Computed properties of Li4Mg8GaAg3 (Pm-3m)

This crystal was derived from LiMg2Tl (Fm-3m) by replacing Tl by Hg, then replacing Hg by Ag, then replacing 25% of the Ag by Ga in an ordered pattern.

Method
Structure relaxed by PBE in the program GPAW. Relaxed separately: the machine-learned potential PET-MAD-S 1.6 and revTPSS (VASP).

Computing times, on virtual CPUs of a shared server
Method | k-points | One run
PBE (GPAW) | 5×5×5 | 2.8 min on 2 CPUs
revTPSS (VASP) | 5×5×5 | not given
PET-MAD-S 1.6 | n/a | under 1 s on 1 CPU
One run is the wall time to compute the 16-atom cell from scratch, at fixed geometry with those k-points, plus any analysis of its bands, orbitals and charges, which differs between methods.

The density of states is a broadened average over interpolated bands, and can be 20% or more from the value at the Fermi level itself.

Structure
The crystal is cubic (Pm-3m). Its primitive cell in extended XYZ format, in Å:
16
Lattice="3.8559 -2.7266 -4.7225 3.8559 5.4531 0 3.8559 -2.7266 4.7225" pbc="T T T"
Li 5.784 0 0
Li 1.928 -1.363 -2.361
Li 1.928 2.727 0
Li 1.928 -1.363 2.361
Mg 2.91 0 0
Mg 6.742 1.355 2.346
Mg 6.742 -2.709 0
Mg 6.742 1.355 -2.346
Mg 8.658 0 0
Mg 4.826 -1.355 -2.346
Mg 4.826 2.709 0
Mg 4.826 -1.355 2.346
Ga 0 0 0
Ag 3.856 1.363 2.361
Ag 3.856 -2.727 0
Ag 3.856 1.363 -2.361

Stability
At 0 K, PET-MAD-S 1.6 finds no imaginary vibration at the zone centre. Its PBE energy of mixing from LiMg2Ag and LiMg2Ga in the Fm-3m structure is −12 meV/atom.

Properties
Formation energy (eV/atom): PBE gives −0.221, PET-MAD-S 1.6 gives −0.210
Volume per atom (Å³): PBE gives 18.62, PET-MAD-S 1.6 gives 18.05, revTPSS gives 18.07
Bulk modulus (GPa): PET-MAD-S 1.6 gives 46
Density of states within 0.4 eV of E_F (states/eV per atom): PBE gives 0.32, revTPSS gives 0.32

It has no band gap in PBE.